Relaxed structures: CdSnO3

In CdSnO3, one Cd atom in 6 was replaced by Al or Ga. All runs used one cell of 30 atoms, in which the atoms and the lattice relaxed.

CdSnO3 (R32), relaxed in PBEsol (VASP):
{"group": "R32", "cell": {"a": 5.581, "c": 14.415}, "sites": [["Cd", "6c", 0, 0, 0.1127], ["O", "9d", 0, 0.3323, 0], ["O", "9e", 0, 0.7282, 0.5], ["Sn", "6c", 0, 0, 0.396]]}

Al substituting for Cd in CdSnO3 (R32), 1 in 6, relaxed in PBEsol (VASP):
30
Lattice="-5.5025 0 0 2.7513 -4.7653 0 0 0 14.4381" pbc="T T T"
O -1.118 -4.692 0.184
O 1.871 -3.388 0.184
O -0.753 -1.451 0.184
Sn -2.751 -1.588 0.88
Al 0 0 1.463
O -2.169 -3.104 2.319
O -4.355 -1.335 2.319
O -1.73 -0.326 2.319
Cd 0 -3.177 3.061
Sn -2.751 -1.588 3.879
O -0.888 -4.722 4.742
O 1.782 -3.173 4.742
O -0.894 -1.635 4.742
Sn 0 0 5.669
Cd 0 -3.177 6.383
O -2.011 -3.459 7.186
O -4.742 -1.295 7.186
O -1.501 -0.012 7.186
Cd -2.751 -1.588 8.016
Sn 0 0 8.688
O -0.926 -4.762 9.663
O 1.836 -3.187 9.663
O -0.91 -1.582 9.663
Sn 0 -3.177 10.609
Cd -2.751 -1.588 11.174
O 0.684 -4.511 12.146
O -1.497 -3.102 12.146
O 0.813 -1.918 12.146
Cd 0 0 12.724
Sn 0 -3.177 13.648

Al substituting for Cd in CdSnO3 (R32), 1 in 6, relaxed in r2SCAN (VASP):
30
Lattice="-5.5031 0 0 2.7515 -4.7658 0 0 0 14.4364" pbc="T T T"
O -1.113 -4.679 0.191
O 1.857 -3.391 0.191
O -0.744 -1.462 0.191
Sn -2.752 -1.589 0.871
Al 0 0 1.467
O -2.182 -3.104 2.319
O -4.349 -1.324 2.319
O -1.724 -0.337 2.319
Cd 0 -3.177 3.053
Sn -2.752 -1.589 3.868
O -0.895 -4.739 4.742
O 1.8 -3.171 4.742
O -0.905 -1.621 4.742
Sn 0 0 5.67
Cd 0 -3.177 6.375
O -2.013 -3.464 7.184
O -4.745 -1.29 7.184
O -1.496 -0.011 7.184
Cd -2.752 -1.589 8.015
Sn 0 0 8.682
O -0.937 -4.746 9.663
O 1.827 -3.204 9.663
O -0.89 -1.581 9.663
Sn 0 -3.177 10.614
Cd -2.752 -1.589 11.166
O 0.676 -4.509 12.147
O -1.492 -3.097 12.147
O 0.815 -1.925 12.147
Cd 0 0 12.726
Sn 0 -3.177 13.646

Ga substituting for Cd in CdSnO3 (R32), 1 in 6, relaxed in PBEsol (VASP):
30
Lattice="-5.5286 0 0 2.7643 -4.7879 0 0 0 14.4536" pbc="T T T"
O -1.068 -4.738 0.137
O 1.873 -3.344 0.137
O -0.804 -1.494 0.137
Sn -2.764 -1.596 0.882
Ga 0 0 1.521
O -2.147 -3.071 2.34
O -4.35 -1.393 2.34
O -1.796 -0.324 2.34
Cd 0 -3.192 3.106
Sn -2.764 -1.596 3.916
O -0.901 -4.746 4.763
O 1.796 -3.195 4.763
O -0.895 -1.635 4.763
Sn 0 0 5.694
Cd 0 -3.192 6.415
O -2.021 -3.478 7.203
O -4.766 -1.299 7.203
O -1.507 -0.011 7.203
Cd -2.764 -1.596 8.024
Sn 0 0 8.707
O -0.926 -4.787 9.662
O 1.845 -3.197 9.662
O -0.918 -1.592 9.662
Sn 0 -3.192 10.595
Cd -2.764 -1.596 11.198
O 0.705 -4.522 12.125
O -1.504 -3.137 12.125
O 0.799 -1.917 12.125
Cd 0 0 12.758
Sn 0 -3.192 13.621
